Relaxed structures: Ir2PtNiAl2

In Ir2PtNiAl2, a fraction x of the Ni atoms was replaced by Rh. Every composition used one cell of 12 atoms with 2 of these sites, and the atoms and the lattice relaxed.

Ir2PtNiAl2 (P4mm), relaxed in vdW-DF3-opt1 (Quantum ESPRESSO):
{"group": "P4mm", "cell": {"a": 2.925, "c": 9.338}, "sites": [["Al", "1b", 0.5, 0.5, 0.6574], ["Al", "1b", 0.5, 0.5, 0.9919], ["Ir", "1a", 0, 0, 0.149], ["Ir", "1a", 0, 0, 0.8241], ["Ni", "1a", 0, 0, 0.5242], ["Pt", "1b", 0.5, 0.5, 0.3534]]}

Ir2PtNiAl2 (P4mm), relaxed in LDA (VASP):
{"group": "P4mm", "cell": {"a": 2.902, "c": 9.26}, "sites": [["Al", "1b", 0.5, 0.5, 0.657], ["Al", "1b", 0.5, 0.5, 0.9916], ["Ir", "1a", 0, 0, 0.1494], ["Ir", "1a", 0, 0, 0.824], ["Ni", "1a", 0, 0, 0.5243], ["Pt", "1b", 0.5, 0.5, 0.3537]]}

Ir4Pt2NiRhAl4 (I4mm), relaxed in PBEsol (our DFT code):
{"group": "I4mm", "cell": {"a": 4.077, "c": 19.529}, "sites": [["Al", "4b", 0, 0.5, 0.3346], ["Al", "4b", 0, 0.5, 0.4953], ["Ir", "2a", 0, 0, 0.0733], ["Ir", "2a", 0, 0, 0.4156], ["Ir", "2a", 0, 0, 0.5717], ["Ir", "2a", 0, 0, 0.9145], ["Ni", "2a", 0, 0, 0.7599], ["Pt", "4b", 0, 0.5, 0.1703], ["Rh", "2a", 0, 0, 0.2646]]}

Ir4Pt2NiRhAl4 (I4mm), relaxed in vdW-DF3-opt1 (Quantum ESPRESSO):
{"group": "I4mm", "cell": {"a": 4.095, "c": 19.581}, "sites": [["Al", "4b", 0, 0.5, 0.3345], ["Al", "4b", 0, 0.5, 0.4954], ["Ir", "2a", 0, 0, 0.0732], ["Ir", "2a", 0, 0, 0.4156], ["Ir", "2a", 0, 0, 0.5716], ["Ir", "2a", 0, 0, 0.9143], ["Ni", "2a", 0, 0, 0.76], ["Pt", "4b", 0, 0.5, 0.1705], ["Rh", "2a", 0, 0, 0.2646]]}

Ir4Pt2NiRhAl4 (I4mm), relaxed in LDA (VASP):
{"group": "I4mm", "cell": {"a": 4.064, "c": 19.387}, "sites": [["Al", "4b", 0, 0.5, 0.3341], ["Al", "4b", 0, 0.5, 0.4953], ["Ir", "2a", 0, 0, 0.0735], ["Ir", "2a", 0, 0, 0.4155], ["Ir", "2a", 0, 0, 0.5718], ["Ir", "2a", 0, 0, 0.9141], ["Ni", "2a", 0, 0, 0.7603], ["Pt", "4b", 0, 0.5, 0.1708], ["Rh", "2a", 0, 0, 0.2645]]}

Ir4Pt2NiRhAl4 (I4mm), relaxed in HSE06 (our DFT code):
{"group": "I4mm", "cell": {"a": 4.097, "c": 19.355}, "sites": [["Al", "4b", 0, 0.5, 0.3346], ["Al", "4b", 0, 0.5, 0.4953], ["Ir", "2a", 0, 0, 0.0706], ["Ir", "2a", 0, 0, 0.4157], ["Ir", "2a", 0, 0, 0.5694], ["Ir", "2a", 0, 0, 0.9144], ["Ni", "2a", 0, 0, 0.7647], ["Pt", "4b", 0, 0.5, 0.17], ["Rh", "2a", 0, 0, 0.2654]]}

Ir2PtRhAl2 (P4mm), relaxed in r2SCAN (our DFT code):
{"group": "P4mm", "cell": {"a": 2.903, "c": 9.883}, "sites": [["Al", "1a", 0, 0, 0.6752], ["Al", "1a", 0, 0, 0.9898], ["Ir", "1b", 0.5, 0.5, 0.1379], ["Ir", "1b", 0.5, 0.5, 0.8326], ["Pt", "1a", 0, 0, 0.3343], ["Rh", "1b", 0.5, 0.5, 0.5302]]}

Ir2PtRhAl2 (P4mm), relaxed in PBEsol (our DFT code):
{"group": "P4mm", "cell": {"a": 2.892, "c": 9.867}, "sites": [["Al", "1b", 0.5, 0.5, 0.6742], ["Al", "1b", 0.5, 0.5, 0.9901], ["Ir", "1a", 0, 0, 0.1407], ["Ir", "1a", 0, 0, 0.8325], ["Pt", "1b", 0.5, 0.5, 0.3346], ["Rh", "1a", 0, 0, 0.5279]]}

Ir2PtRhAl2 (P4mm), relaxed in LDA (VASP):
{"group": "P4mm", "cell": {"a": 2.88, "c": 9.816}, "sites": [["Al", "1a", 0, 0, 0.6737], ["Al", "1a", 0, 0, 0.99], ["Ir", "1b", 0.5, 0.5, 0.1409], ["Ir", "1b", 0.5, 0.5, 0.8323], ["Pt", "1a", 0, 0, 0.3352], ["Rh", "1b", 0.5, 0.5, 0.5279]]}

Ir2PtRhAl2 (P4mm), relaxed in HSE06 (our DFT code):
{"group": "P4mm", "cell": {"a": 2.9, "c": 9.816}, "sites": [["Al", "1b", 0.5, 0.5, 0.6747], ["Al", "1b", 0.5, 0.5, 0.9901], ["Ir", "1a", 0, 0, 0.1361], ["Ir", "1a", 0, 0, 0.8327], ["Pt", "1b", 0.5, 0.5, 0.3339], ["Rh", "1a", 0, 0, 0.5325]]}
